Monoclinic HfZrTiTe3Se3 from first principles

This crystal was built from HfZrTiS6 (Cm; itself made from HfS2 by substitution) by replacing S by Te, then replacing 50% of the Te by Se in an ordered pattern.

Method
The geometry is from r2SCAN+D3(BJ) (VASP, 450 eV cutoff) under symmetry constraints. Single-point runs followed with LDA (GPAW) and optPBE-vdW (VASP). Values from rev-vdW-DF2 (VASP) follow a separate relaxation.

Computing times, on virtual CPUs of a shared Intel Xeon server
Method | k-points | One run
r2SCAN+D3(BJ) (VASP) | 9×9×4 | not given
r2SCAN+D3(BJ) (GPAW) | 9×9×4 | 11 min on 8 CPUs
rev-vdW-DF2 (VASP) | 9×9×4 | not given
LDA (GPAW) | 9×9×4 | 4.8 min on 6 CPUs
optPBE-vdW (VASP) | 9×9×4 | not given
r2SCAN+rVV10 (VASP) | 9×9×4 | not given
HSE06+D3(BJ) (VASP) | 5×5×2 | not given
One run is the wall time to compute the 9-atom cell from scratch, at fixed geometry with those k-points, plus any analysis of its bands, orbitals and charges, which differs between methods.

optPBE-vdW is a nonlocal van der Waals functional whose exchange was fitted to molecular dimers. The density of states is a broadened average over interpolated bands, and can be 20% or more from the value at the Fermi level itself.

Structure
The crystal is monoclinic (Cm). Its primitive cell in POSCAR format:
HfZrTiTe3Se3
1.0
-3.7948 0 0
1.8974 7.2248 0.0178
0 -2.8146 -8.8905
Te Se Ti Zr Hf
3 3 1 1 1
Direct
0.3179 0.6358 0.3591
0.9774 0.9548 0.6916
0.3457 0.6915 0.9685
0.0287 0.0573 0.3036
0.705 0.4099 0.635
0.6318 0.2636 0.0339
0.3292 0.6583 0.6635
0.6631 0.3261 0.3372
0.0013 0.0026 0.0076

Properties
Property | r2SCAN+D3(BJ) | rev-vdW-DF2 | LDA | optPBE-vdW
Formation energy (eV/atom) | −1.207 | −1.038 | n/a | n/a
Volume per atom (Å³) | 27.06 | 26.50 | n/a | n/a
Density of states within 0.4 eV of E_F (states/eV per atom) | 0.27 | 0.35 | 0.36 | 0.34

It has no band gap in r2SCAN+D3(BJ).